Relaxed structures: InGaAl4N6

Biaxial strain was applied to InGaAl4N6 in the (100) plane. Positive strain is tensile. Indices refer to the conventional cell of the ordered crystal (Cm). The atoms and the rest of the lattice relaxed, so that the only stress is the imposed one.

InGaAl4N6 (Cm), -1.6% biaxial strain in the (100) plane, relaxed in PBEsol (VASP):
{"group": "Cm", "cell": {"a": 11.835, "b": 3.134, "c": 7.442, "beta": 104.42}, "sites": [["Al", "2a", 0.0519, 0, 0.6145], ["Al", "2a", 0.1086, 0, 0.2205], ["Al", "2a", 0.393, 0, 0.2713], ["Al", "2a", 0.4484, 0, 0.8943], ["Ga", "2a", 0.2208, 0.5, 0.9525], ["In", "2a", 0.2773, 0.5, 0.5571], ["N", "2a", 0.0912, 0.5, 0.076], ["N", "2a", 0.139, 0.5, 0.6898], ["N", "2a", 0.261, 0, 0.3673], ["N", "2a", 0.3226, 0, 0.0122], ["N", "2a", 0.4395, 0.5, 0.7533], ["N", "2a", 0.4866, 0.5, 0.3513]]}

InGaAl4N6 (Cm), -0.8% biaxial strain in the (100) plane, relaxed in PBEsol (VASP):
{"group": "Cm", "cell": {"a": 11.773, "b": 3.16, "c": 7.503, "beta": 104.66}, "sites": [["Al", "2a", 0.0518, 0, 0.6147], ["Al", "2a", 0.1086, 0, 0.2196], ["Al", "2a", 0.3934, 0, 0.2713], ["Al", "2a", 0.448, 0, 0.8937], ["Ga", "2a", 0.2208, 0.5, 0.952], ["In", "2a", 0.2767, 0.5, 0.5555], ["N", "2a", 0.0914, 0.5, 0.0765], ["N", "2a", 0.1387, 0.5, 0.6898], ["N", "2a", 0.2615, 0, 0.3685], ["N", "2a", 0.3224, 0, 0.0128], ["N", "2a", 0.4394, 0.5, 0.7542], ["N", "2a", 0.487, 0.5, 0.3515]]}

InGaAl4N6 (Cm), +0.8% biaxial strain in the (100) plane, relaxed in PBEsol (VASP):
{"group": "Cm", "cell": {"a": 11.654, "b": 3.211, "c": 7.624, "beta": 105.2}, "sites": [["Al", "2a", 0.0515, 0, 0.6151], ["Al", "2a", 0.1087, 0, 0.218], ["Al", "2a", 0.3942, 0, 0.2713], ["Al", "2a", 0.4474, 0, 0.8929], ["Ga", "2a", 0.2209, 0.5, 0.951], ["In", "2a", 0.2755, 0.5, 0.5524], ["N", "2a", 0.0919, 0.5, 0.0776], ["N", "2a", 0.1381, 0.5, 0.6895], ["N", "2a", 0.2626, 0, 0.3707], ["N", "2a", 0.3222, 0, 0.0139], ["N", "2a", 0.4393, 0.5, 0.7559], ["N", "2a", 0.4876, 0.5, 0.3516]]}

InGaAl4N6 (Cm), +1.6% biaxial strain in the (100) plane, relaxed in PBEsol (VASP):
{"group": "Cm", "cell": {"a": 11.599, "b": 3.236, "c": 7.684, "beta": 105.49}, "sites": [["Al", "2a", 0.0513, 0, 0.6154], ["Al", "2a", 0.1088, 0, 0.2173], ["Al", "2a", 0.3946, 0, 0.2714], ["Al", "2a", 0.4471, 0, 0.8925], ["Ga", "2a", 0.2209, 0.5, 0.9506], ["In", "2a", 0.2749, 0.5, 0.551], ["N", "2a", 0.0922, 0.5, 0.0781], ["N", "2a", 0.1377, 0.5, 0.6892], ["N", "2a", 0.2632, 0, 0.3719], ["N", "2a", 0.322, 0, 0.0143], ["N", "2a", 0.4393, 0.5, 0.7568], ["N", "2a", 0.4879, 0.5, 0.3515]]}

InGaAl4N6 (Cm), +1.6% biaxial strain in the (100) plane, other dimensions held, relaxed in PBEsol (VASP):
{"group": "Cm", "cell": {"a": 11.725, "b": 3.236, "c": 7.684, "beta": 105.15}, "sites": [["Al", "2a", 0.0516, 0, 0.6153], ["Al", "2a", 0.1088, 0, 0.218], ["Al", "2a", 0.3939, 0, 0.2714], ["Al", "2a", 0.4475, 0, 0.893], ["Ga", "2a", 0.221, 0.5, 0.9507], ["In", "2a", 0.2758, 0.5, 0.5521], ["N", "2a", 0.0919, 0.5, 0.0775], ["N", "2a", 0.1382, 0.5, 0.6892], ["N", "2a", 0.2624, 0, 0.3712], ["N", "2a", 0.3222, 0, 0.0141], ["N", "2a", 0.4394, 0.5, 0.756], ["N", "2a", 0.4874, 0.5, 0.3515]]}
